Crystal record: Ge3SnSi2N8 (Pm)

Ge3SnSi2N8 was modelled from Ge3Si3N8 (P3; itself made from Si3N4 by substitution) by replacing 33.3% of the Si by Sn in an ordered pattern.

How was it computed?
Structure relaxed by PBE in our DFT code. Also run on that structure: the hybrid HSE06 (our DFT code). Relaxed separately: the machine-learned potential PET-OMat-S+D3(BJ).

Computing times, on virtual CPUs of a shared Intel Xeon (Granite Rapids) server
Method | k-points | One run
PBE (our DFT code) | 4×4×8 | 2.1 min on 1 CPU
r2SCAN (our DFT code) | 4×4×8 | 87 s on 1 CPU
HSE06 (our DFT code) | 2×2×5 | 6.4 min on 1 CPU
PET-OMat-S+D3(BJ) | n/a | under 1 s on 1 CPU
One run is the wall time to compute the 14-atom cell from scratch, at fixed geometry with those k-points, plus any analysis of its bands, orbitals and charges, which differs between methods.

Where are the atoms?
data_Ge3SnSi2N8
_symmetry_space_group_name_H-M 'Pm'
_symmetry_Int_Tables_number 6
_cell_length_a 8.101
_cell_length_b 3.104
_cell_length_c 8.123
_cell_angle_alpha 90
_cell_angle_beta 119.52
_cell_angle_gamma 90
loop_
_atom_site_label
_atom_site_fract_x
_atom_site_fract_y
_atom_site_fract_z
N1 0.2856 0 0.3339
N2 0.3309 0.5 0.0057
N3 0.0184 0 0.6985
N4 0.7028 0.5 0.6617
N5 0.6811 0 0.9841
N6 0.956 0.5 0.2961
N7 0.3338 0.5 0.6675
N8 0.6954 0 0.3528
Sn1 0.4127 0 0.1748
Si1 0.7719 0 0.5953
Si2 0.8288 0 0.236
Ge1 0.1625 0.5 0.7556
Ge2 0.5988 0.5 0.8305
Ge3 0.2213 0.5 0.4075

What does the calculation predict?
Band gap (eV): PBE gives 1.96, HSE06 gives 3.40
Formation energy (eV/atom): PBE gives −0.215, PET-OMat-S+D3(BJ) gives −0.424
Volume per atom (Å³): PBE gives 12.70, PET-OMat-S+D3(BJ) gives 12.38
Bulk modulus (GPa): PBE gives 175, PET-OMat-S+D3(BJ) gives 142

In PBE the gap is nearly direct; the valence edge is mainly N p; the conduction edge is mainly N s and Ge s. Local-orbital LDA in the program CP2K disagrees on the formation energy, giving −0.664 eV/atom.

What is known of its stability?
At 0 K, PBE finds no imaginary vibration at the zone centre.